Relaxed structures: TiS2

In TiS2, a fraction x of the Ti atoms was replaced by Hf. Every composition used one cell of 12 atoms with 4 of these sites, and the atoms and the lattice relaxed.

HfTi3S8 (R-3m), relaxed in LDA (GPAW):
{"group": "R-3m", "cell": {"a": 6.745, "c": 17.125}, "sites": [["Hf", "3a", 0, 0, 0], ["S", "6c", 0, 0, 0.2477], ["S", "18h", 0.0084, 0.5042, 0.2466], ["Ti", "9d", 0, 0.5, 0.5]]}

HfTiS4 (Imma), relaxed in LDA (GPAW):
{"group": "Imma", "cell": {"a": 6.784, "b": 7.093, "c": 9.789}, "sites": [["Hf", "4b", 0, 0, 0.5], ["S", "8h", 0, 0.01, 0.7544], ["S", "8i", 0.2405, 0.25, 0.9967], ["Ti", "4d", 0.25, 0.25, 0.75]]}

Hf3TiS8 (R-3m), relaxed in PBEsol (VASP):
{"group": "R-3m", "cell": {"a": 7.185, "c": 17.061}, "sites": [["Hf", "9e", 0, 0.5, 0], ["S", "6c", 0, 0, 0.2488], ["S", "18h", 0.0102, 0.5051, 0.2471], ["Ti", "3b", 0, 0, 0.5]]}

Hf3TiS8 (R-3m), relaxed in LDA (GPAW):
{"group": "R-3m", "cell": {"a": 7.106, "c": 16.874}, "sites": [["Hf", "9e", 0, 0.5, 0], ["S", "6c", 0, 0, 0.2475], ["S", "18h", 0.0074, 0.5037, 0.2466], ["Ti", "3b", 0, 0, 0.5]]}
